Relaxed structures: InAlN2

In InAlN2, every In atom was replaced by Sc, Ga or Y. Each began in the structure of InAlN2, and the atoms and the lattice relaxed within its symmetry.

YAlN2 (P3m1), relaxed in PBE (Quantum ESPRESSO):
{"group": "P3m1", "cell": {"a": 3.461, "c": 16.62}, "sites": [["Al", "1a", 0, 0, 0.1644], ["Al", "1b", "1/3", "2/3", 0.023], ["Al", "1b", "1/3", "2/3", 0.3052], ["N", "1a", 0, 0, 0.0505], ["N", "1a", 0, 0, 0.3356], ["N", "1a", 0, 0, 0.7219], ["N", "1b", "1/3", "2/3", 0.1917], ["N", "1b", "1/3", "2/3", 0.5298], ["N", "1b", "1/3", "2/3", 0.9101], ["Y", "1a", 0, 0, 0.477], ["Y", "1a", 0, 0, 0.8616], ["Y", "1b", "1/3", "2/3", 0.6692]]}

ScAlN2 (P3m1), held on the lattice of InAlN2, relaxed in PBE (Quantum ESPRESSO):
{"group": "P3m1", "cell": {"a": 3.345, "c": 16.397}, "sites": [["Al", "1a", 0, 0, 0.1648], ["Al", "1b", "1/3", "2/3", 0.0116], ["Al", "1b", "1/3", "2/3", 0.3178], ["N", "1a", 0, 0, 0.0457], ["N", "1a", 0, 0, 0.3531], ["N", "1a", 0, 0, 0.7151], ["N", "1b", "1/3", "2/3", 0.1988], ["N", "1b", "1/3", "2/3", 0.5348], ["N", "1b", "1/3", "2/3", 0.8935], ["Sc", "1a", 0, 0, 0.488], ["Sc", "1a", 0, 0, 0.8486], ["Sc", "1b", "1/3", "2/3", 0.6682]]}
